Relaxed structures: HfO2

In HfO2, one Hf atom in 8 was replaced by Mg or Fe. All runs used one cell of 24 atoms, in which the atoms and the lattice relaxed.

Mg substituting for Hf in HfO2 (Pca21), 1 in 8, spin-polarized, relaxed in r2SCAN (VASP):
24
Lattice="-0.0162 5.0405 5.0894 0.041 -5.0317 5.0805 5.1875 -5.0651 0.0085" pbc="T T T"
O 3.979 -4.872 1.289
O 1.401 -0.216 1.322
O 3.36 -2.203 1.841
Hf 5.025 -6.19 2.483
Hf 2.428 -3.884 2.571
O 3.829 -4.863 3.835
O 1.151 -0.184 3.827
O 4.487 -7.314 4.308
O 1.873 -2.81 4.32
O 4.51 -2.193 4.406
O 1.988 2.145 4.39
Hf 2.754 -6.165 5.101
Mg 0.239 -3.901 5.127
Hf 2.745 -1.176 5.095
Hf 0.18 1.196 5.09
O 3.997 -4.832 6.352
O 1.365 -0.193 6.36
O 3.24 -2.217 6.908
O 0.708 2.202 6.873
O 0.746 -2.799 6.963
Hf 5.035 -6.131 7.695
Hf 2.478 -3.939 7.652
O 3.771 -4.932 8.865
O 1.285 -0.242 8.904

Mg substituting for Hf in HfO2 (Pca21), 1 in 8, spin-polarized, relaxed in PBEsol (VASP):
24
Lattice="0.0201 5.0441 5.0782 0.0036 -5.0297 5.064 5.1257 -5.0282 0.0053" pbc="T T T"
O 3.899 -4.846 1.288
O 1.398 -0.232 1.322
O 3.301 -2.185 1.823
Hf 4.96 -6.167 2.505
Hf 2.382 -3.9 2.536
O 3.78 -4.801 3.825
O 1.169 -0.177 3.825
O 4.444 -7.234 4.292
O 1.863 -2.787 4.293
O 4.448 -2.159 4.388
O 1.951 2.162 4.389
Hf 2.728 -6.161 5.061
Mg 0.176 -3.855 5.147
Hf 2.739 -1.114 5.077
Hf 0.18 1.18 5.07
O 3.94 -4.815 6.331
O 1.35 -0.183 6.344
O 3.252 -2.188 6.874
O 0.726 2.199 6.86
O 0.7 -2.816 6.984
Hf 2.409 -3.89 7.604
Hf 4.984 -6.119 7.657
O 3.718 -4.886 8.837
O 1.285 -0.231 8.873
